Relaxed structures: TaWTi2Si4

In TaWTi2Si4, every Ta atom was replaced by V, Mo or Hf. Each began in the structure of TaWTi2Si4, and the atoms and the lattice relaxed within its symmetry.

TaWTi2Si4 (Pmm2), relaxed in r2SCAN:
{"group": "Pmm2", "cell": {"a": 3.022, "b": 8.057, "c": 4.943}, "sites": [["Si", "2g", 0, 0.2478, 0.6362], ["Si", "2h", 0.5, 0.2532, 0.1209], ["Ta", "1d", 0.5, 0.5, 0.4716], ["Ti", "1a", 0, 0, 0.9757], ["Ti", "1c", 0.5, 0, 0.471], ["W", "1b", 0, 0.5, 0.9734]]}

VWTi2Si4 (Pmm2), relaxed in r2SCAN:
{"group": "Pmm2", "cell": {"a": 2.934, "b": 7.991, "c": 4.875}, "sites": [["Si", "2g", 0, 0.2577, 0.6239], ["Si", "2h", 0.5, 0.2571, 0.1371], ["Ti", "1a", 0, 0, 0.9702], ["Ti", "1c", 0.5, 0, 0.4721], ["V", "1d", 0.5, 0.5, 0.4719], ["W", "1b", 0, 0.5, 0.9698]]}

VWTi2Si4 (Pmm2), relaxed in PBEsol:
{"group": "Pmm2", "cell": {"a": 2.899, "b": 7.986, "c": 4.872}, "sites": [["Si", "2g", 0, 0.2572, 0.6252], ["Si", "2h", 0.5, 0.2562, 0.138], ["Ti", "1a", 0, 0, 0.9689], ["Ti", "1c", 0.5, 0, 0.4712], ["V", "1d", 0.5, 0.5, 0.4706], ["W", "1b", 0, 0.5, 0.9689]]}

MoWTi2Si4 (Pmm2), relaxed in r2SCAN:
{"group": "Pmm2", "cell": {"a": 2.949, "b": 7.815, "c": 5.138}, "sites": [["Mo", "1d", 0.5, 0.5, 0.4677], ["Si", "2g", 0, 0.2574, 0.6328], ["Si", "2h", 0.5, 0.2568, 0.1365], ["Ti", "1a", 0, 0, 0.9662], ["Ti", "1c", 0.5, 0, 0.4671], ["W", "1b", 0, 0.5, 0.9663]]}

MoWTi2Si4 (Pmm2), relaxed in PBEsol:
{"group": "Pmm2", "cell": {"a": 2.919, "b": 7.852, "c": 5.079}, "sites": [["Mo", "1d", 0.5, 0.5, 0.4679], ["Si", "2g", 0, 0.2563, 0.6327], ["Si", "2h", 0.5, 0.2556, 0.1364], ["Ti", "1a", 0, 0, 0.9662], ["Ti", "1c", 0.5, 0, 0.4672], ["W", "1b", 0, 0.5, 0.9666]]}

HfWTi2Si4 (Pmm2), unstable to distortion according to a learned potential, relaxed in PBEsol:
{"group": "Pmm2", "cell": {"a": 3.056, "b": 8.148, "c": 4.912}, "sites": [["Hf", "1d", 0.5, 0.5, 0.4763], ["Si", "2g", 0, 0.2418, 0.6375], ["Si", "2h", 0.5, 0.2529, 0.1121], ["Ti", "1a", 0, 0, 0.9841], ["Ti", "1c", 0.5, 0, 0.4716], ["W", "1b", 0, 0.5, 0.9748]]}
